Relaxed structures: Zr4CN3

Films of Zr4CN3 were cut with (10-10) or (11-20) faces. Each has the bulk's composition, and bare surfaces. The in-plane lattice was held at the bulk's, and all atoms relaxed.

The (10-10) surface of Zr4CN3 (P-3m1), 13.8 Å film, relaxed in r2SCAN:
40
Lattice="3.2099 0 0 0 11.046 0 0 0 25.8776" pbc="T T F"
Zr 0 9.606 6.621
Zr 0 4.126 6.753
C 1.605 10.99 7.25
N 1.605 2.786 7.398
N 1.605 5.495 7.411
N 1.605 8.218 7.389
Zr 0 1.291 8.156
Zr 0 6.915 8.227
Zr 1.605 9.659 9.237
Zr 1.605 4.127 9.294
C 0 0.015 10.127
N 0 2.789 10.199
N 0 5.534 10.181
N 0 8.222 10.156
Zr 1.605 1.351 11.059
Zr 1.605 6.897 11.079
Zr 0 4.137 12.034
Zr 0 9.692 12.003
C 1.605 0 12.939
N 1.605 2.802 12.949
N 1.605 5.523 12.939
N 1.605 8.244 12.929
Zr 0 6.91 13.844
Zr 0 1.354 13.875
Zr 1.605 4.149 14.799
Zr 1.605 9.695 14.819
N 0 2.824 15.722
N 0 5.512 15.697
N 0 8.257 15.679
C 0 11.031 15.751
Zr 1.605 1.387 16.64
Zr 1.605 6.919 16.584
Zr 0 4.131 17.651
Zr 0 9.755 17.721
N 1.605 2.828 18.489
N 1.605 5.551 18.466
N 1.605 8.26 18.48
C 1.605 0.056 18.627
Zr 0 6.92 19.125
Zr 0 1.441 19.257

The (10-10) surface of Zr4CN3 (P-3m1), 13.8 Å film, relaxed in PBEsol:
40
Lattice="3.1864 0 0 0 10.947 0 0 0 25.8776" pbc="T T F"
Zr 0 9.529 6.665
Zr 0 4.098 6.783
C 1.593 10.903 7.308
N 1.593 2.765 7.427
N 1.593 5.453 7.446
N 1.593 8.158 7.423
Zr 0 1.307 8.212
Zr 0 6.856 8.266
Zr 1.593 4.091 9.32
Zr 1.593 9.577 9.271
C 0 0.014 10.151
N 0 2.761 10.207
N 0 5.482 10.2
N 0 8.155 10.174
Zr 1.593 1.346 11.077
Zr 1.593 6.84 11.089
Zr 0 4.097 12.04
Zr 0 9.599 12.012
C 1.593 0 12.939
N 1.593 2.773 12.949
N 1.593 5.474 12.939
N 1.593 8.174 12.928
Zr 0 6.85 13.838
Zr 0 1.348 13.865
Zr 1.593 4.107 14.789
Zr 1.593 9.601 14.801
N 0 2.792 15.704
N 0 5.465 15.678
N 0 8.186 15.671
C 0 10.933 15.726
Zr 1.593 1.37 16.607
Zr 1.593 6.856 16.558
Zr 0 4.091 17.612
Zr 0 9.64 17.666
N 1.593 5.494 18.432
N 1.593 2.79 18.455
N 1.593 8.182 18.451
C 1.593 0.044 18.57
Zr 0 6.849 19.094
Zr 0 1.418 19.212

The (10-10) surface of Zr4CN3 (P-3m1), 13.8 Å film, relaxed in r2SCAN+D3(BJ)-ATM:
40
Lattice="3.2027 0 0 0 11.0225 0 0 0 25.8776" pbc="T T F"
Zr 0 9.586 6.63
Zr 0 4.118 6.761
C 1.601 10.968 7.262
N 1.601 2.78 7.407
N 1.601 5.485 7.42
N 1.601 8.201 7.399
Zr 0 1.291 8.169
Zr 0 6.901 8.238
Zr 1.601 9.638 9.246
Zr 1.601 4.118 9.301
C 0 0.015 10.133
N 0 2.782 10.203
N 0 5.523 10.186
N 0 8.206 10.162
Zr 1.601 1.349 11.064
Zr 1.601 6.882 11.084
Zr 0 4.128 12.036
Zr 0 9.671 12.005
C 1.601 0 12.939
N 1.601 2.795 12.948
N 1.601 5.511 12.939
N 1.601 8.227 12.929
Zr 0 6.895 13.842
Zr 0 1.352 13.872
Zr 1.601 4.14 14.794
Zr 1.601 9.674 14.814
N 0 2.817 15.716
N 0 5.5 15.692
N 0 8.24 15.675
C 0 11.008 15.744
Zr 1.601 1.384 16.632
Zr 1.601 6.904 16.576
Zr 0 4.122 17.64
Zr 0 9.731 17.709
N 1.601 2.822 18.479
N 1.601 5.538 18.457
N 1.601 8.243 18.47
C 1.601 0.054 18.616
Zr 0 6.904 19.117
Zr 0 1.436 19.247
